Mn3AlB6O15 (R3)

The starting structure is that of Al4B6O15 (R3), with the Al on one of its sites replaced by Mn.

Method
VASP relaxed the atoms and the lattice in PBE+U, with PBE PAW potentials (B, O, Al, Mn_pv), a 520 eV cutoff, Gaussian smearing of 0.05 eV, U = 3.9 eV on Mn d and 4×4×4 k-points along the computed cell's own vectors. r2SCAN was run once at that geometry, with no U, from the same starting spins. The spins are collinear and spin–orbit coupling is left out, so no moment has an orbital part. An atom's moment is the part within a sphere round it, so the atoms' moments needn't add up to the cell's. In a test, such moments on V to Ni lay typically 0.2 to 0.4 μB from measured ordered moments. In a test, a search of spin orders like the one below ended with antiparallel spins for three in four known antiferromagnets, and with parallel ones for seven in eight ferromagnets.

Computing times, on virtual CPUs of a shared server
Method | k-points | Work | Runs | Total CPU time
PBE+U (VASP) | 4×4×4 | 1 cell of 25 atoms, relaxed | 4 | 89 min
r2SCAN (VASP) | 4×4×4 | 1 cell of 25 atoms, fixed geometry | 1 | 49 min
A total includes any relaxation, mostly from another method's geometry, and further runs for band edges, spin states, other properties or references, whose cells and meshes can differ.

The PBE+U formation energy is against the pure elements, each relaxed by the same method but with no U on Mn. It includes the fitted corrections of Wang et al. (2021) that the Materials Project uses: −0.687 eV for each O and −1.668 eV for each Mn. In a test on known compounds, such values lay typically 0.05 eV per atom from measured enthalpies, and over 0.18 in one case of ten. It doesn't show whether the crystal is stable against other compounds.

Results
Property | Method and value
Net spin moment of the 25-atom cell | PBE+U gives 12.00 μB, r2SCAN gives 12.00 μB
Formation energy | PBE+U gives −2.636 eV/atom
Volume | PBE+U gives 11.64 Å³ per atom

In PBE+U the state given has parallel spins, and a gap at the computed k-points. Its spins started with sizes of 5 μB on Mn. The crystal was first relaxed from a start with parallel spins, and one other pattern of signs was then tried at that geometry. The first state is the one given. The other had antiparallel spins that don't cancel, with a net moment of 4.00 μB for this cell, and lay 12 meV per atom of Mn above it. An order that wasn't tried may lie lower. The relaxation kept the symmetry of the atoms and their starting spins. Any distortions of under 0.02 Å were then averaged out.

Structure
The crystal is trigonal (R3). Its 25-atom cell in POSCAR format:
Mn3AlB6O15
1.0
6.2335 3.5989 2.1613
-6.2335 3.5989 2.1613
0 -7.1978 2.1613
B O Al Mn
6 15 1 3
Direct
0.7385 0.8167 0.508
0.508 0.7385 0.8167
0.8167 0.508 0.7385
0.4711 0.4029 0.1386
0.1386 0.4711 0.4029
0.4029 0.1386 0.4711
0.49 0.9289 0.8908
0.5999 0.3159 0.5113
0.3159 0.5113 0.5999
0.5113 0.5999 0.3159
0.9289 0.8908 0.49
0.7217 0.7846 0.9615
0.7846 0.9615 0.7217
0.1706 0.0057 0.2682
0.0057 0.2682 0.1706
0.2682 0.1706 0.0057
0.6281 0.4295 0.0824
0.4295 0.0824 0.6281
0.0824 0.6281 0.4295
0.9615 0.7217 0.7846
0.8908 0.49 0.9289
0.001 0.001 0.001
0.1965 0.9004 0.719
0.719 0.1965 0.9004
0.9004 0.719 0.1965

Spin moments in μB, in the same order of atoms:
PBE+U: 0.02 0.02 0.02 0.01 0.01 0.01 −0.04 0.00 0.00 0.00 −0.04 0.03 0.03 −0.03 −0.03 −0.03 −0.02 −0.02 −0.02 0.03 −0.04 0.00 3.92 3.92 3.92
r2SCAN: 0.02 0.02 0.02 0.02 0.02 0.02 −0.01 0.00 0.00 0.00 −0.01 0.05 0.05 −0.02 −0.02 −0.02 0.01 0.01 0.01 0.05 −0.01 0.00 3.80 3.80 3.80